ZrAuLi (I4mm)

This crystal was built from ZrAuCu (I4mm) by replacing Cu by Li.

The geometry is from PBEsol (our DFT code, 420 eV cutoff) under symmetry constraints. Values from the machine-learned potential SevenNet-0, r2SCAN (our DFT code) and MS-B86bl (VASP) follow a separate relaxation.

Computing times, on virtual CPUs of a shared AMD EPYC server
Method | k-points | One run
PBEsol (our DFT code) | 11×11×11 | 30 s on 1 CPU
r2SCAN (our DFT code) | 11×11×11 | 22 s on 1 CPU
MS-B86bl (VASP) | 11×11×11 | not given
HSE06 (our DFT code) | 10×10×10 | 43 s on 4 CPUs
SevenNet-0 | n/a | under 1 s on 1 CPU
One run is the wall time to compute the 3-atom cell from scratch, at fixed geometry with those k-points, plus any analysis of its bands, orbitals and charges, which differs between methods.

MS-B86bl is a meta-GGA “made simple”, meant for molecules on metals.

The crystal is tetragonal, I4mm (No. 107), with a = 3.419 Å, c = 8.876 Å. Its sites are Li 2a (0, 0, 0.677); Zr 2a (0, 0, 0.995); Au 2a (0, 0, 0.319).

Property | PBEsol | SevenNet-0 | r2SCAN | MS-B86bl
Formation energy (eV/atom) | −0.284 | −0.336 | −0.292 | n/a
Volume per atom (Å³) | 17.29 | 17.94 | 17.77 | 17.72
Bulk modulus (GPa) | 97 | 95 | 95 | n/a
Shear modulus (GPa) | 20 | 20 | 23 | n/a
Highest TO phonon at Γ (cm⁻¹) | 421 | 392 | 417 | n/a

It has no band gap in PBEsol. It has none in HSE06 either.

At 0 K, PBEsol finds no imaginary vibration at the zone centre.